Hexagonal ScCuPb from first principles

This crystal was derived from DyCuPb (P63mc) by replacing Dy by Sc.

We optimised the atoms and lattice with plane-wave PBEsol in our DFT code, keeping the symmetry. For comparison we relaxed it with the hybrid HSE06 (our DFT code), the machine-learned potential PET-OMat-S and r2SCAN (VASP).

Computing times, on virtual CPUs of a shared AMD EPYC server
Method | k-points | One run
PBEsol (our DFT code) | 10×10×5 | 52 s on 1 CPU
OFR2 (VASP) | 10×10×5 | not given
r2SCAN (VASP) | 10×10×5 | not given
HSE12 (our DFT code) | 8×8×4 | 2 min on 8 CPUs
HSE06 (our DFT code) | 8×8×4 | 1.9 min on 12 CPUs
PET-OMat-S | n/a | under 1 s on 1 CPU
One run is the wall time to compute the 6-atom cell from scratch, at fixed geometry with those k-points, plus any analysis of its bands, orbitals and charges, which differs between methods.

HSE06 tends to make a metal's bands too wide and its moments too large, so a GGA is often nearer to measurement. The density of states is a broadened average over interpolated bands, and can be 20% or more from the value at the Fermi level itself.

The crystal is hexagonal (P63mc). Its primitive cell in fractional coordinates:
a, b, c = 4.423, 4.423, 6.903 Å; α, β, γ = 90°, 90°, 120°
Cu 0.3333 0.6667 0.1685
Cu 0.6667 0.3333 0.6685
Sc 0 0 0.0021
Sc 0 0 0.5021
Pb 0.3333 0.6667 0.7699
Pb 0.6667 0.3333 0.2699

Property | PBEsol | HSE06 | PET-OMat-S | r2SCAN
Formation energy (eV/atom) | −0.354 | −0.430 | −0.290 | −0.403
Volume per atom (Å³) | 19.50 | 20.13 | 20.33 | 20.10
Bulk modulus (GPa) | 86 | n/a | 76 | n/a
Density of states at E_F (states/eV per atom) | 0.21 | 0.14 | n/a | 0.18
Shear modulus (GPa) | 51 | n/a | 45 | n/a
Debye temperature from elasticity (K) | 294 | n/a | 278 | n/a
Highest phonon at Γ (cm⁻¹) | 236 | n/a | 225 | n/a

It has no band gap in PBEsol, and the states at the Fermi level are mainly Sc d. It has none in HSE12 or HSE06 either.

At 0 K, PBEsol finds no imaginary vibration at the zone centre.